Cd4HgSe5 (R3m)

Cd4HgSe5 was built from Cd4HgTe5 (R3m; itself made from CdTe by substitution) by replacing Te by Se.

How was it computed?
Structure relaxed by PBEsol in the program VASP. Also run on that structure: r2SCAN+D4 (VASP). Relaxed separately: the machine-learned potential PET-OMat-S.

Computing times, on virtual CPUs of a shared server
Method | k-points | One run
PBEsol (VASP) | 7×7×7 | 3.2 min on 4 CPUs
r2SCAN+D4 (VASP) | 7×7×7 | 10 min on 8 CPUs
PET-OMat-S | n/a | 1 s on 1 CPU
One run is the wall time to compute the 10-atom cell from scratch, at fixed geometry with those k-points, plus any analysis of its bands, orbitals and charges, which differs between methods.

Spin-orbit coupling is left out of the properties listed below, though the crystal holds Hg.

Where are the atoms?
The crystal is trigonal (R3m). Its primitive cell in extended XYZ format, in Å:
10
Lattice="4.3173 0 0 2.1587 -3.7389 0 -2.1587 1.2463 -17.5959" pbc="T T T"
Cd 0 0 -0.003
Cd 2.159 -1.246 -3.513
Cd 4.317 -2.493 -7.018
Cd 2.159 -1.246 -14.086
Se 0 0 -2.642
Se 2.159 -1.246 -6.151
Se 4.317 -2.493 -9.657
Se 0 0 -13.22
Se 2.159 -1.246 -16.728
Hg 0 0 -10.563

Cd has 4 Se at 2.64 Å; Hg has 4 Se at 2.65 to 2.66 Å.

What does the calculation predict?
Band gap (eV): PBEsol gives 0.02, r2SCAN+D4 gives 0.52
Formation energy (eV/atom): PBEsol gives −0.486, PET-OMat-S gives −0.537
Volume per atom (Å³): PBEsol gives 28.40, PET-OMat-S gives 30.08
Bulk modulus (GPa): PET-OMat-S gives 44

The PBEsol gap is so narrow that the bands may be crossed or inverted.

What is known of its stability?
At 0 K, PET-OMat-S finds no imaginary vibration in a supercell of 40 atoms.